Monoclinic Au2HgSiSTe2Se from first principles

This crystal was derived from Ag2HgSiSSe3 (Cm) by replacing Ag by Au, then replacing 66.7% of the Se by Te in an ordered pattern.

Method
We optimised the atoms and lattice with plane-wave PBEsol in VASP, keeping the symmetry. We then ran the hybrid HSE06 (VASP) on the result. For comparison we relaxed it with the machine-learned potential PET-OMat-S.

Computing times, on virtual CPUs of a shared Intel Xeon server
Method | k-points | One run
PBEsol (VASP) | 5×5×5 | not given
r2SCAN (GPAW) | 5×5×5 | 5.6 min on 8 CPUs
HSE06 (VASP) | 3×3×3 | not given
sX-LDA (VASP) | 3×3×3 | not given
PET-OMat-S | n/a | under 1 s on 1 CPU
One run is the wall time to compute the 8-atom cell from scratch, at fixed geometry with those k-points, plus any analysis of its bands, orbitals and charges, which differs between methods.

A machine-learned potential finds that this structure, once disturbed, distorts and gains at least 9 meV per atom. Spin-orbit coupling is left out of the properties listed below, though the crystal holds Hg and Te. The formation energy's elemental references include the S8 molecule.

Structure
The crystal is monoclinic (Cm). Its primitive cell in POSCAR format:
Au2HgSiSTe2Se
1.0
4.4437 -4.2509 0.0152
4.4437 4.2509 0.0152
-4.3891 0 5.5414
Si S Se Te Au Hg
1 1 1 2 2 1
Direct
0.9914 0.9914 0.4438
0.1299 0.1299 0.2833
0.657 0.657 0.1934
0.8618 0.321 0.7333
0.321 0.8618 0.7333
0.7436 0.1803 0.0126
0.1803 0.7436 0.0126
0.5939 0.5939 0.5122

Si has 1 S at 2.13, 1 Se at 2.34 and 2 Te at 2.56 Å; Hg has 1 Se at 2.64 and 2 Te at 2.79 Å.

Properties
Property | PBEsol | HSE06 | PET-OMat-S
Band gap (eV) | 0.15 | 0.87 | n/a
Formation energy (eV/atom) | −0.088 | n/a | −0.123
Volume per atom (Å³) | 26.24 | n/a | 28.89

Stability
At 0 K, PBEsol finds it unstable, with imaginary vibration at the zone centre (down to 27i cm⁻¹).